Relaxed structures: Sn2GeSiO8

One point defect at a time was put into Sn2GeSiO8: O vacancy (site 1 of 4); O vacancy (site 4 of 4). The perfect cell has 24 atoms. Its lattice was held, and the atoms relaxed.

A neutral O vacancy (site 1 of 4) in Sn2GeSiO8 (Cmm2), 24-atom cell, relaxed in PBEsol (VASP):
23
Lattice="6.4074 0 0 0 -6.4223 0 -3.2037 3.2111 -6.0273" pbc="T T T"
Sn 0 -0.499 -6.022
Sn 0 -3.125 -4.504
Sn 3.204 0.064 -4.488
O -2.043 -3.247 -4.33
O 2.043 -3.247 -4.33
O -1.172 0.072 -4.335
O 1.172 0.072 -4.335
O 3.204 -1.38 -2.988
Si 0 0.094 -2.985
O 0 -4.496 -2.941
Si 3.204 -3.219 -2.937
O 0 -1.814 -2.91
O 3.204 1.32 -2.86
Ge 3.204 -0.157 -1.655
O 1.255 0.052 -1.66
O 5.152 0.052 -1.66
Ge 0 -3.183 -1.591
O 1.968 -3.199 -1.635
O 4.44 -3.199 -1.635
O 0 -4.392 -0.094
O 0 -1.998 -0.128
O 3.204 -1.09 -0.126
Sn 0 0.004 -0.021

A neutral O vacancy (site 4 of 4) in Sn2GeSiO8 (Cmm2), 24-atom cell, relaxed in PBEsol (VASP):
23
Lattice="6.4074 0 0 0 -6.4223 0 -3.2037 3.2111 -6.0273" pbc="T T T"
Sn 0.159 -3.211 -4.457
O -1.889 -3.211 -4.426
O 1.043 0 -4.381
Sn 3.046 0 -4.404
O 2.18 -3.211 -4.318
O -1.287 0 -4.274
Si 3.454 -3.211 -3.098
Si -0.011 0 -3.018
O 0.081 -4.524 -2.877
O 0.081 -1.898 -2.877
O 3.166 -1.41 -2.873
O 3.166 1.41 -2.873
O 4.424 -3.211 -1.696
O 1.303 0 -1.668
O 5.196 0 -1.695
Ge -0.169 -3.211 -1.525
Ge 3.261 0 -1.507
Sn 2.68 -3.211 -0.242
O 3.328 -5.212 -0.084
O 6.358 -4.41 -0.061
O 6.358 -2.012 -0.061
O 3.328 -1.21 -0.084
Sn 0.051 0 -0.076
